Relaxed structures: TaNbO5

In TaNbO5, every O atom was replaced by S or Se. Each began in the structure of TaNbO5, and the atoms and the lattice relaxed within its symmetry.

TaNbS5 (Pm), unstable to distortion according to a learned potential, relaxed in r2SCAN (VASP):
{"group": "Pm", "cell": {"a": 4.896, "b": 4.747, "c": 7.807, "beta": 108.21}, "sites": [["Nb", "1a", 0.8444, 0, 0.1855], ["S", "1a", 0.0004, 0, 0.5005], ["S", "1a", 0.3289, 0, 0.1562], ["S", "1a", 0.6688, 0, 0.8392], ["S", "1b", 0.1608, 0.5, 0.8225], ["S", "1b", 0.8396, 0.5, 0.1779], ["Ta", "1a", 0.157, 0, 0.8182]]}

TaNbS5 (Pm), unstable to distortion according to a learned potential, relaxed in PBEsol (GPAW):
{"group": "Pm", "cell": {"a": 4.86, "b": 4.726, "c": 7.666, "beta": 108.4}, "sites": [["Nb", "1a", 0.8406, 0, 0.1793], ["S", "1a", 0.0002, 0, 0.5001], ["S", "1a", 0.3335, 0, 0.1655], ["S", "1a", 0.6653, 0, 0.832], ["S", "1b", 0.1632, 0.5, 0.8283], ["S", "1b", 0.8372, 0.5, 0.1726], ["Ta", "1a", 0.16, 0, 0.8223]]}

TaNbSe5 (Pm), unstable to distortion according to a learned potential, relaxed in r2SCAN (VASP):
{"group": "Pm", "cell": {"a": 5.146, "b": 4.984, "c": 8.177, "beta": 108.32}, "sites": [["Nb", "1a", 0.8427, 0, 0.1827], ["Se", "1a", 0.0006, 0, 0.5011], ["Se", "1a", 0.3301, 0, 0.1584], ["Se", "1a", 0.6683, 0, 0.8381], ["Se", "1b", 0.1616, 0.5, 0.8251], ["Se", "1b", 0.8394, 0.5, 0.1766], ["Ta", "1a", 0.1573, 0, 0.818]]}
